Crystal record: Sn4SSe2Te (R3m)

This crystal was modelled from Ge4SSe2Te (R3m; itself made from GeSe by substitution) by replacing Ge by Sn.

How was it computed?
Structure relaxed by r2SCAN in our DFT code. Also run on that structure: the hybrid HSE06 (our DFT code). Relaxed separately: PBEsol (our DFT code).

Computing times, on virtual CPUs of a shared AMD EPYC server
Method | k-points | One run
r2SCAN (our DFT code) | 11×11×11 | 3 min on 2 CPUs
r2SCAN (VASP) | 11×11×11 | not given
PBEsol (our DFT code) | 11×11×11 | 3.3 min on 1 CPU
rSCAN (VASP) | 11×11×11 | not given
HSE06 (our DFT code) | 10×10×10 | 98 s on 16 CPUs
One run is the wall time to compute the 8-atom cell from scratch, at fixed geometry with those k-points, plus any analysis of its bands, orbitals and charges, which differs between methods.

Spin-orbit coupling is left out of the properties listed below, though the crystal holds Te. The formation energy's elemental references include the S8 molecule.

Where are the atoms?
The crystal is trigonal (R3m). Its primitive cell in JSON:
{"lattice_angstrom": [[2.1338, 3.6958, 0.0], [-2.1338, 3.6958, 0.0], [0.0, -2.4638, 14.3765]], "species": ["S", "Sn", "Sn", "Sn", "Sn", "Se", "Se", "Te"], "fractional": [[0.1187, 0.1187, 0.356], [0.0052, 0.0052, 0.0156], [0.2562, 0.2562, 0.7686], [0.4971, 0.4971, 0.4914], [0.7543, 0.7543, 0.2628], [0.6241, 0.6241, 0.8724], [0.3732, 0.3732, 0.1197], [0.8712, 0.8712, 0.6137]]}

What does the calculation predict?
Property | Method and value
Band gap (eV) | r2SCAN gives 0.28, HSE06 gives 0.34, PBEsol gives 0.00
Formation energy (eV/atom) | r2SCAN gives −0.365, PBEsol gives −0.405
Volume per atom (Å³) | r2SCAN gives 28.34, PBEsol gives 26.71
Harmonic-mean electron mass (m_e) | HSE06 gives 0.189

The r2SCAN gap is so narrow that the bands may be crossed or inverted.

What is known of its stability?
At 0 K, the machine-learned potential PET-MAD-S 1.6 finds no imaginary vibration in a supercell of 32 atoms.